Relaxed structures: Pd3Al2

In Pd3Al2, every Al atom was replaced by Ga, Cd or In. Each began in the structure of Pd3Al2, and the atoms and the lattice relaxed within its symmetry.

Pd3Al2 (I4/mmm), relaxed in SCAN+rVV10 (VASP):
{"group": "I4/mmm", "cell": {"a": 3.02, "c": 15.342}, "sites": [["Al", "4e", 0, 0, 0.3984], ["Pd", "2a", 0, 0, 0], ["Pd", "4e", 0, 0, 0.188]]}

Pd3Al2 (I4/mmm), relaxed in HSE06 (our DFT code):
{"group": "I4/mmm", "cell": {"a": 3.058, "c": 15.322}, "sites": [["Al", "4e", 0, 0, 0.3969], ["Pd", "2a", 0, 0, 0], ["Pd", "4e", 0, 0, 0.188]]}

Pd3Ga2 (I4/mmm), relaxed in PBEsol (our DFT code):
{"group": "I4/mmm", "cell": {"a": 3.077, "c": 15.127}, "sites": [["Ga", "4e", 0, 0, 0.3962], ["Pd", "2a", 0, 0, 0], ["Pd", "4e", 0, 0, 0.1894]]}

Pd3Ga2 (I4/mmm), relaxed in SCAN+rVV10 (VASP):
{"group": "I4/mmm", "cell": {"a": 3.071, "c": 15.171}, "sites": [["Ga", "4e", 0, 0, 0.3967], ["Pd", "2a", 0, 0, 0], ["Pd", "4e", 0, 0, 0.1887]]}

Pd3Ga2 (I4/mmm), relaxed in HSE06 (our DFT code):
{"group": "I4/mmm", "cell": {"a": 3.094, "c": 15.275}, "sites": [["Ga", "4e", 0, 0, 0.3958], ["Pd", "2a", 0, 0, 0], ["Pd", "4e", 0, 0, 0.1885]]}

Pd3Cd2 (I4/mmm), relaxed in PBEsol (our DFT code):
{"group": "I4/mmm", "cell": {"a": 2.981, "c": 18.081}, "sites": [["Cd", "4e", 0, 0, 0.3978], ["Pd", "2a", 0, 0, 0], ["Pd", "4e", 0, 0, 0.2013]]}

Pd3Cd2 (I4/mmm), relaxed in SCAN+rVV10 (VASP):
{"group": "I4/mmm", "cell": {"a": 3.011, "c": 17.913}, "sites": [["Cd", "4e", 0, 0, 0.3978], ["Pd", "2a", 0, 0, 0], ["Pd", "4e", 0, 0, 0.2011]]}

Pd3Cd2 (I4/mmm), relaxed in HSE06 (our DFT code):
{"group": "I4/mmm", "cell": {"a": 3.072, "c": 17.665}, "sites": [["Cd", "4e", 0, 0, 0.3972], ["Pd", "2a", 0, 0, 0], ["Pd", "4e", 0, 0, 0.2003]]}

Pd3In2 (I4/mmm), relaxed in PBEsol (our DFT code):
{"group": "I4/mmm", "cell": {"a": 3.303, "c": 15.202}, "sites": [["In", "4e", 0, 0, 0.393], ["Pd", "2a", 0, 0, 0], ["Pd", "4e", 0, 0, 0.1969]]}

Pd3In2 (I4/mmm), relaxed in SCAN+rVV10 (VASP):
{"group": "I4/mmm", "cell": {"a": 3.309, "c": 15.176}, "sites": [["In", "4e", 0, 0, 0.3928], ["Pd", "2a", 0, 0, 0], ["Pd", "4e", 0, 0, 0.1965]]}

Pd3In2 (I4/mmm), relaxed in HSE06 (our DFT code):
{"group": "I4/mmm", "cell": {"a": 3.321, "c": 15.379}, "sites": [["In", "4e", 0, 0, 0.3925], ["Pd", "2a", 0, 0, 0], ["Pd", "4e", 0, 0, 0.1962]]}

Pd3In2 (I4/mmm), held on the lattice of Pd3Al2, relaxed in r2SCAN (our DFT code):
{"group": "I4/mmm", "cell": {"a": 3.049, "c": 15.384}, "sites": [["In", "4e", 0, 0, 0.3962], ["Pd", "2a", 0, 0, 0], ["Pd", "4e", 0, 0, 0.1983]]}

Pd3In2 (I4/mmm), held on the lattice of Pd3Al2, relaxed in PBEsol (our DFT code):
{"group": "I4/mmm", "cell": {"a": 3.044, "c": 15.246}, "sites": [["In", "4e", 0, 0, 0.3961], ["Pd", "2a", 0, 0, 0], ["Pd", "4e", 0, 0, 0.1985]]}

Pd3In2 (I4/mmm), held on the lattice of Pd3Al2, relaxed in SCAN+rVV10 (VASP):
{"group": "I4/mmm", "cell": {"a": 3.02, "c": 15.344}, "sites": [["In", "4e", 0, 0, 0.3962], ["Pd", "2a", 0, 0, 0], ["Pd", "4e", 0, 0, 0.1986]]}

Pd3In2 (I4/mmm), held on the lattice of Pd3Al2, relaxed in HSE06 (our DFT code):
{"group": "I4/mmm", "cell": {"a": 3.058, "c": 15.319}, "sites": [["In", "4e", 0, 0, 0.396], ["Pd", "2a", 0, 0, 0], ["Pd", "4e", 0, 0, 0.198]]}
